Crystal record: Ga3AsSeS2 (Cm)

Ga3AsSeS2 was built from Tl3AsSe3 (R3m) by replacing 66.7% of the Se by S in an ordered pattern, then replacing Tl by Ga.

Method
The geometry is from r2SCAN+rVV10 (VASP, 450 eV cutoff) under symmetry constraints. Single-point runs followed with the hybrid HSE06 (VASP). Values from rev-vdW-DF2 (Quantum ESPRESSO) follow a separate relaxation.

Computing times, on virtual CPUs of a shared Intel Xeon server
Method | k-points | One run
r2SCAN+rVV10 (VASP) | 7×7×7 | not given
rev-vdW-DF2 (Quantum ESPRESSO) | 7×7×7 | 3.8 min on 8 CPUs
r2SCAN (VASP) | 7×7×7 | not given
HSE06 (VASP) | 4×4×4 | not given
One run is the wall time to compute the 7-atom cell from scratch, at fixed geometry with those k-points, plus any analysis of its bands, orbitals and charges, which differs between methods.

The formation energy's elemental references include the S8 molecule.

Properties
Property | r2SCAN+rVV10 | HSE06 | rev-vdW-DF2
Band gap (eV) | 0.33 | 0.59 | 0.23
Formation energy (eV/atom) | −0.141 | n/a | −0.221
Volume per atom (Å³) | 23.07 | n/a | 23.29
Harmonic-mean electron mass (m_e) | 0.369 | n/a | n/a
Harmonic-mean hole mass (m_e) | 0.41 | n/a | n/a

In r2SCAN+rVV10 the gap is indirect; the valence edge is mainly S p and Ga s; the conduction edge is mainly As p and S p. LDA in the program VASP has no result, as its relaxation didn't settle in 14 steps. Local-orbital optB88-vdW in the program CP2K has no result, as its relaxation didn't settle in 14 steps.

Structure
The crystal is monoclinic (Cm). Its primitive cell in extended XYZ format, in Å:
7
Lattice="5.0167 2.4502 1.9631 -5.0167 2.4502 1.9631 0 -5.2348 2.3759" pbc="T T T"
As 0 -0.248 4.364
S -3.307 -1.812 3.57
S 3.307 -1.812 3.57
Se 0 2.559 2.61
Ga -2.207 1.18 1.921
Ga 2.207 1.18 1.921
Ga 0 -2.08 1.511

Ga has 2 S at 2.60 to 2.77 and 1 Se at 2.69 to 2.84 Å; As has 2 S at 2.25 and 1 Se at 2.51 Å.